Relaxed structures: In6Se5S

In In6Se5S, one In atom in 18 (site 2 of 6) was replaced by Zn, Ga or Cd. All runs used one cell of 36 atoms, in which the atoms and the lattice relaxed.

In6Se5S (P3m1), relaxed in rVV10:
{"group": "P3m1", "cell": {"a": 4.09, "c": 24.896}, "sites": [["In", "1a", 0, 0, 0.8839], ["In", "1a", 0, 0, 0.9977], ["In", "1b", "1/3", "2/3", 0.5579], ["In", "1b", "1/3", "2/3", 0.672], ["In", "1c", "2/3", "1/3", 0.2209], ["In", "1c", "2/3", "1/3", 0.3348], ["S", "1c", "2/3", "1/3", 0.7161], ["Se", "1a", 0, 0, 0.1689], ["Se", "1a", 0, 0, 0.387], ["Se", "1b", "1/3", "2/3", 0.0499], ["Se", "1b", "1/3", "2/3", 0.832], ["Se", "1c", "2/3", "1/3", 0.5059]]}

In6Se5S (P3m1), relaxed in r2SCAN+D3(BJ)-ATM:
{"group": "P3m1", "cell": {"a": 4.003, "c": 25.241}, "sites": [["In", "1a", 0, 0, 0.8856], ["In", "1a", 0, 0, 0.996], ["In", "1b", "1/3", "2/3", 0.5596], ["In", "1b", "1/3", "2/3", 0.6702], ["In", "1c", "2/3", "1/3", 0.2226], ["In", "1c", "2/3", "1/3", 0.333], ["S", "1c", "2/3", "1/3", 0.7133], ["Se", "1a", 0, 0, 0.1721], ["Se", "1a", 0, 0, 0.3835], ["Se", "1b", "1/3", "2/3", 0.0466], ["Se", "1b", "1/3", "2/3", 0.8352], ["Se", "1c", "2/3", "1/3", 0.5091]]}

Zn substituting for In (site 2 of 6) in In6Se5S (P3m1), 1 in 18, spin-polarized, relaxed in r2SCAN+D3(BJ):
{"group": "P31m", "cell": {"a": 6.935, "c": 24.714}, "sites": [["In", "1a", 0, 0, 0.8963], ["In", "2b", "1/3", "2/3", 0.8855], ["In", "2b", "1/3", "2/3", 0.9979], ["In", "3c", 0, 0.3331, 0.6732], ["In", "3c", 0, 0.3332, 0.5603], ["In", "3c", 0, 0.666, 0.2179], ["In", "3c", 0, 0.6662, 0.3305], ["S", "3c", 0, 0.6663, 0.717], ["Se", "1a", 0, 0, 0.167], ["Se", "1a", 0, 0, 0.3819], ["Se", "2b", "1/3", "2/3", 0.1664], ["Se", "2b", "1/3", "2/3", 0.3822], ["Se", "3c", 0, 0.3216, 0.044], ["Se", "3c", 0, 0.3247, 0.8376], ["Se", "3c", 0, 0.6666, 0.5089], ["Zn", "1a", 0, 0, 0.0033]]}

Zn substituting for In (site 2 of 6) in In6Se5S (P3m1), 1 in 18, spin-polarized, relaxed in rVV10:
{"group": "P31m", "cell": {"a": 7.087, "c": 24.593}, "sites": [["In", "1a", 0, 0, 0.8955], ["In", "2b", "1/3", "2/3", 0.8834], ["In", "2b", "1/3", "2/3", 0.9986], ["In", "3c", 0, 0.3332, 0.6739], ["In", "3c", 0, 0.3332, 0.5585], ["In", "3c", 0, 0.6659, 0.2175], ["In", "3c", 0, 0.6662, 0.3328], ["S", "3c", 0, 0.6663, 0.7184], ["Se", "1a", 0, 0, 0.1655], ["Se", "1a", 0, 0, 0.3854], ["Se", "2b", "1/3", "2/3", 0.1648], ["Se", "2b", "1/3", "2/3", 0.3857], ["Se", "3c", 0, 0.322, 0.0463], ["Se", "3c", 0, 0.3242, 0.8348], ["Se", "3c", 0, 0.6666, 0.5058], ["Zn", "1a", 0, 0, 0.005]]}

Zn substituting for In (site 2 of 6) in In6Se5S (P3m1), 1 in 18, spin-polarized, relaxed in r2SCAN+D3(BJ)-ATM:
{"group": "P31m", "cell": {"a": 6.943, "c": 24.81}, "sites": [["In", "1a", 0, 0, 0.8964], ["In", "2b", "1/3", "2/3", 0.8857], ["In", "2b", "1/3", "2/3", 0.9977], ["In", "3c", 0, 0.3332, 0.6731], ["In", "3c", 0, 0.3332, 0.5606], ["In", "3c", 0, 0.6661, 0.218], ["In", "3c", 0, 0.6662, 0.3303], ["S", "3c", 0, 0.6663, 0.7166], ["Se", "1a", 0, 0, 0.1674], ["Se", "1a", 0, 0, 0.3814], ["Se", "2b", "1/3", "2/3", 0.1668], ["Se", "2b", "1/3", "2/3", 0.3817], ["Se", "3c", 0, 0.3216, 0.0436], ["Se", "3c", 0, 0.3248, 0.838], ["Se", "3c", 0, 0.6666, 0.5094], ["Zn", "1a", 0, 0, 0.003]]}

Ga substituting for In (site 2 of 6) in In6Se5S (P3m1), 1 in 18, relaxed in r2SCAN+D3(BJ):
{"group": "P31m", "cell": {"a": 6.901, "c": 25.07}, "sites": [["Ga", "1a", 0, 0, 0.9975], ["In", "1a", 0, 0, 0.8921], ["In", "2b", "1/3", "2/3", 0.8854], ["In", "2b", "1/3", "2/3", 0.996], ["In", "3c", 0, 0.3332, 0.6712], ["In", "3c", 0, 0.3332, 0.5599], ["In", "3c", 0, 0.6657, 0.2212], ["In", "3c", 0, 0.6659, 0.3323], ["S", "3c", 0, 0.6664, 0.715], ["Se", "1a", 0, 0, 0.1707], ["Se", "1a", 0, 0, 0.3832], ["Se", "2b", "1/3", "2/3", 0.1697], ["Se", "2b", "1/3", "2/3", 0.3837], ["Se", "3c", 0, 0.315, 0.0443], ["Se", "3c", 0, 0.3263, 0.8367], ["Se", "3c", 0, 0.6666, 0.5087]]}

Ga substituting for In (site 2 of 6) in In6Se5S (P3m1), 1 in 18, relaxed in rVV10:
{"group": "P31m", "cell": {"a": 7.059, "c": 24.846}, "sites": [["Ga", "1a", 0, 0, 0.9988], ["In", "1a", 0, 0, 0.8905], ["In", "2b", "1/3", "2/3", 0.8839], ["In", "2b", "1/3", "2/3", 0.9975], ["In", "3c", 0, 0.3332, 0.6727], ["In", "3c", 0, 0.3333, 0.5584], ["In", "3c", 0, 0.6656, 0.2198], ["In", "3c", 0, 0.6658, 0.3338], ["S", "3c", 0, 0.6663, 0.7173], ["Se", "1a", 0, 0, 0.168], ["Se", "1a", 0, 0, 0.386], ["Se", "2b", "1/3", "2/3", 0.1669], ["Se", "2b", "1/3", "2/3", 0.3867], ["Se", "3c", 0, 0.3152, 0.0472], ["Se", "3c", 0, 0.3268, 0.8339], ["Se", "3c", 0, 0.6666, 0.5059]]}

Ga substituting for In (site 2 of 6) in In6Se5S (P3m1), 1 in 18, relaxed in r2SCAN+D3(BJ)-ATM:
{"group": "P31m", "cell": {"a": 6.908, "c": 25.181}, "sites": [["Ga", "1a", 0, 0, 0.9974], ["In", "1a", 0, 0, 0.8924], ["In", "2b", "1/3", "2/3", 0.8857], ["In", "2b", "1/3", "2/3", 0.9958], ["In", "3c", 0, 0.3332, 0.6709], ["In", "3c", 0, 0.3333, 0.56], ["In", "3c", 0, 0.6659, 0.3321], ["In", "3c", 0, 0.666, 0.2215], ["S", "3c", 0, 0.6664, 0.7144], ["Se", "1a", 0, 0, 0.171], ["Se", "1a", 0, 0, 0.3828], ["Se", "2b", "1/3", "2/3", 0.1703], ["Se", "2b", "1/3", "2/3", 0.3832], ["Se", "3c", 0, 0.315, 0.0439], ["Se", "3c", 0, 0.3264, 0.8372], ["Se", "3c", 0, 0.6666, 0.5091]]}

Cd substituting for In (site 2 of 6) in In6Se5S (P3m1), 1 in 18, spin-polarized, relaxed in r2SCAN+D3(BJ):
{"group": "P31m", "cell": {"a": 6.964, "c": 24.764}, "sites": [["Cd", "1a", 0, 0, 0.0008], ["In", "1a", 0, 0, 0.8887], ["In", "2b", "1/3", "2/3", 0.886], ["In", "2b", "1/3", "2/3", 0.9984], ["In", "3c", 0, 0.3333, 0.6723], ["In", "3c", 0, 0.3333, 0.5596], ["In", "3c", 0, 0.6666, 0.3315], ["In", "3c", 0, 0.6668, 0.2191], ["S", "3c", 0, 0.6665, 0.7156], ["Se", "1a", 0, 0, 0.1683], ["Se", "1a", 0, 0, 0.3826], ["Se", "2b", "1/3", "2/3", 0.1684], ["Se", "2b", "1/3", "2/3", 0.3826], ["Se", "3c", 0, 0.332, 0.8358], ["Se", "3c", 0, 0.3398, 0.0472], ["Se", "3c", 0, 0.6666, 0.5087]]}

Cd substituting for In (site 2 of 6) in In6Se5S (P3m1), 1 in 18, spin-polarized, relaxed in rVV10:
{"group": "P31m", "cell": {"a": 7.117, "c": 24.628}, "sites": [["Cd", "1a", 0, 0, 0.0024], ["In", "1a", 0, 0, 0.888], ["In", "2b", "1/3", "2/3", 0.8839], ["In", "2b", "1/3", "2/3", 0.9991], ["In", "3c", 0, 0.3332, 0.6732], ["In", "3c", 0, 0.3333, 0.5579], ["In", "3c", 0, 0.6666, 0.3337], ["In", "3c", 0, 0.6668, 0.2186], ["S", "3c", 0, 0.6665, 0.7172], ["Se", "1a", 0, 0, 0.1666], ["Se", "1a", 0, 0, 0.3861], ["Se", "2b", "1/3", "2/3", 0.1666], ["Se", "2b", "1/3", "2/3", 0.3861], ["Se", "3c", 0, 0.3313, 0.8329], ["Se", "3c", 0, 0.3401, 0.0495], ["Se", "3c", 0, 0.6667, 0.5058]]}

Cd substituting for In (site 2 of 6) in In6Se5S (P3m1), 1 in 18, spin-polarized, relaxed in r2SCAN+D3(BJ)-ATM:
{"group": "P31m", "cell": {"a": 6.972, "c": 24.86}, "sites": [["Cd", "1a", 0, 0, 0.0006], ["In", "1a", 0, 0, 0.8888], ["In", "2b", "1/3", "2/3", 0.8861], ["In", "2b", "1/3", "2/3", 0.9982], ["In", "3c", 0, 0.3333, 0.6722], ["In", "3c", 0, 0.3333, 0.5598], ["In", "3c", 0, 0.6666, 0.3313], ["In", "3c", 0, 0.6667, 0.2192], ["S", "3c", 0, 0.6665, 0.7153], ["Se", "1a", 0, 0, 0.1687], ["Se", "1a", 0, 0, 0.3822], ["Se", "2b", "1/3", "2/3", 0.1687], ["Se", "2b", "1/3", "2/3", 0.3822], ["Se", "3c", 0, 0.332, 0.8361], ["Se", "3c", 0, 0.3398, 0.0468], ["Se", "3c", 0, 0.6666, 0.5091]]}
